Crystal record: Ag2MgHgF6 (R-3)

This crystal was modelled from Na2MgHgF6 (R3) by replacing Na by Ag.

Structure relaxed by r2SCAN in our DFT code. Also run on that structure: G0W0@PBEsol (VASP). Relaxed separately: PBEsol (our DFT code).

Computing times, on virtual CPUs of a shared AMD EPYC server
Method | k-points | One run
r2SCAN (our DFT code) | 5×5×5 | 35 s on 1 CPU
PBEsol (our DFT code) | 5×5×5 | 16 s on 1 CPU
SCAN+rVV10 (VASP) | 5×5×5 | not given
r2SCAN+SOC (our DFT code) | 5×5×5 | 52 s on 1 CPU
DD-PBE0 (our DFT code) | 3×3×3 | 41 s on 1 CPU
HSE06 (our DFT code) | 3×3×3 | 48 s on 1 CPU
G0W0@PBEsol (VASP) | 3×3×3 | not given
QSGW (VASP) | 2×2×2 | not given
RPA@r2SCAN (VASP) | n/a | not given
G0W0+BSE (VASP) | 5×5×5 | not given
One run is the wall time to compute the 10-atom cell from scratch, at fixed geometry with those k-points, plus any analysis of its bands, orbitals and charges, which differs between methods. One run of DD-PBE0 (our DFT code) leaves out the run for its permittivity. Semilocal runs correct the energies, forces and stresses of HSE06 (our DFT code) for a coarse k-mesh, and a single run's time leaves them out. The time of a method with +BSE in its name includes its semilocal bands and screening, but not the run whose gap it borrows. The RPA's time for a cell covers about twenty starts of its program, on the primitive cell and several k-meshes, which count as one run.

The G0W0@PBEsol gap is rough, as its basis and k-mesh aren't fully converged. Spin-orbit coupling is left out of the properties listed below, though the crystal holds Hg.

The crystal is trigonal (R-3). Its primitive cell in POSCAR format:
Ag2MgHgF6
1.0
-1.7097 -4.4982 -2.9612
3.4193 -4.4982 0
-1.7097 -4.4982 2.9612
F Ag Mg Hg
6 2 1 1
Direct
0.1648 0.9557 0.5039
0.9557 0.5039 0.1648
0.5039 0.1648 0.9557
0.0772 0.4163 0.6254
0.4163 0.6254 0.0772
0.6254 0.0772 0.4163
0.0412 0.0412 0.0412
0.5399 0.5399 0.5399
0.2906 0.2906 0.2906
0.7906 0.7906 0.7906

Property | Method and value
Band gap (eV) | r2SCAN gives 1.52, G0W0@PBEsol gives 3.39, PBEsol gives 0.90
Formation energy (eV/atom) | r2SCAN gives −2.069, PBEsol gives −1.790
Volume per atom (Å³) | r2SCAN gives 13.66, PBEsol gives 13.56
Mean static permittivity | r2SCAN gives 16.1
Bulk modulus (GPa) | PBEsol gives 66
Harmonic-mean electron mass (m_e) | r2SCAN gives 0.477, PBEsol gives 0.440

In r2SCAN the valence edge is mainly Ag d and F p. QSGW tends to overestimate gaps. The self-consistent QSGW in the program VASP gives a band gap of 5.62 eV. The hybrid DD-PBE0 in our DFT code disagrees on the band gap, giving 4.74 eV. Excitons were added by the Bethe-Salpeter equation (G0W0+BSE, in VASP), on r2SCAN bands moved rigidly to the gap of G0W0@PBEsol. In tests, such excitons' binding energies lay 10 to 90% above those of published calculations. The ions are held still. In a polar crystal their screening weakens the real binding, at times severalfold if it is well under 1 eV. In G0W0+BSE, the lowest direct exciton's binding energy is 0.89 eV. The binding energy counts from the smallest direct gap, and that exciton is dark or weak.

At 0 K, r2SCAN finds no imaginary vibration at the zone centre, though the machine-learned potential PET-MAD-S 1.6 finds a vibration that is very soft or unstable. The RPA's numerical error is about 5 meV per atom in a crystal with a clear gap and 15 in one without, or at times three times that, so it doesn't resolve smaller differences. In RPA@r2SCAN (VASP), at the r2SCAN geometry, this crystal's formation energy from the elements is −1.996 eV/atom.